Relaxed structures: Ba2CaRuO6

The amount of S in Ba2CaRuO6 was varied, by putting it in place of one O atom (site 1 of 2) in cells of 20 and 10 atoms. In each cell the atoms and the lattice relaxed.

S substituting for O (site 1 of 2) in Ba2CaRuO6 (I4/m), 8.33% S, spin-polarized, not the ground state, relaxed in PBEsol (our DFT code):
20
Lattice="-5.8757 0 0 0 5.8757 0 0 0 -8.9066" pbc="T T T"
Ba -2.938 0 -7.083
Ba 0 2.938 -7.083
O -2.938 2.938 -6.966
S 0 0 -6.485
Ca -2.938 2.938 -4.545
Ru 0 0 -4.18
O -4.531 1.345 -4.17
O -1.345 1.345 -4.17
O -4.531 4.531 -4.17
O -1.345 4.531 -4.17
Ba -2.938 0 -2.313
O 0 0 -2.28
Ba 0 2.938 -2.313
O -2.938 2.938 -1.982
Ca 0 0 -0.182
Ru -2.938 2.938 -0.079
O -4.287 1.589 -0.044
O -1.589 1.588 -0.044
O -4.287 4.287 -0.044
O -1.588 4.287 -0.044

S substituting for O (site 1 of 2) in Ba2CaRuO6 (I4/m), 8.33% S, spin-polarized, not the ground state, relaxed in r2SCAN (VASP):
20
Lattice="-5.9268 0 0 0 5.9268 0 0 0 -8.9723" pbc="T T T"
Ba -2.963 0 -7.092
Ba 0 2.963 -7.092
O -2.963 2.963 -7.013
S 0 0 -6.547
Ca -2.963 2.963 -4.557
Ru 0 0 -4.225
O -4.581 1.346 -4.221
O -1.346 1.346 -4.221
O -4.581 4.581 -4.221
O -1.346 4.581 -4.221
Ba -2.963 0 -2.298
O 0 0 -2.311
Ba 0 2.963 -2.298
O -2.963 2.963 -2.004
Ca 0 0 -0.189
O -4.318 1.609 -0.053
O -1.609 1.609 -0.053
Ru -2.963 2.963 -0.081
O -4.318 4.318 -0.053
O -1.609 4.318 -0.053

S substituting for O (site 1 of 2) in Ba2CaRuO6 (I4/m), 16.7% S, spin-polarized, not the ground state, relaxed in PBEsol (our DFT code):
10
Lattice="-5.9143 0 0 0 5.9143 0 -2.9572 2.9572 -4.6952" pbc="T T T"
O -7.26 4.568 -4.494
O -4.568 4.568 -4.494
Ru -5.914 5.914 -4.486
O -7.26 7.26 -4.494
O -4.568 7.26 -4.494
Ba -5.914 2.957 -2.755
Ba -2.957 5.914 -2.755
O -5.914 5.914 -2.492
S -2.957 2.957 -2.135
Ca -5.914 5.914 -0.268

S substituting for O (site 1 of 2) in Ba2CaRuO6 (I4/m), 16.7% S, spin-polarized, not the ground state, relaxed in r2SCAN (VASP):
10
Lattice="-5.966 0 0 0 5.966 0 -2.983 2.983 -4.7363" pbc="T T T"
O -7.312 4.62 -4.546
O -4.62 4.62 -4.546
Ru -5.966 5.966 -4.537
O -7.312 7.312 -4.546
O -4.62 7.312 -4.546
Ba -5.966 2.983 -2.742
Ba -2.983 5.966 -2.742
O -5.966 5.966 -2.516
S -2.983 2.983 -2.167
Ca -5.966 5.966 -0.268

S substituting for O (site 1 of 2) in Ba2CaRuO6 (I4/m), 16.7% S, spin-polarized, not the ground state, relaxed in HISS (our DFT code):
10
Lattice="-5.9149 0 0 0 5.9149 0 -2.9575 2.9575 -4.769" pbc="T T T"
O -7.228 4.602 -4.565
O -4.602 4.602 -4.565
Ru -5.915 5.915 -4.557
O -7.228 7.228 -4.565
O -4.602 7.228 -4.565
Ba -5.915 2.957 -2.789
Ba -2.957 5.915 -2.789
O -5.915 5.915 -2.538
S -2.957 2.957 -2.158
Ca -5.915 5.915 -0.292

S substituting for O (site 1 of 2) in Ba2CaRuO6 (I4/m), 16.7% S, spin-polarized, not the ground state, relaxed in HSE06 (our DFT code):
10
Lattice="-5.9336 0 0 0 5.9336 0 -2.9668 2.9668 -4.796" pbc="T T T"
O -7.258 4.61 -4.587
O -4.61 4.61 -4.587
Ru -5.934 5.934 -4.578
O -7.258 7.258 -4.587
O -4.61 7.258 -4.587
Ba -5.934 2.967 -2.819
Ba -2.967 5.934 -2.819
O -5.934 5.934 -2.545
S -2.967 2.967 -2.166
Ca -5.934 5.934 -0.297
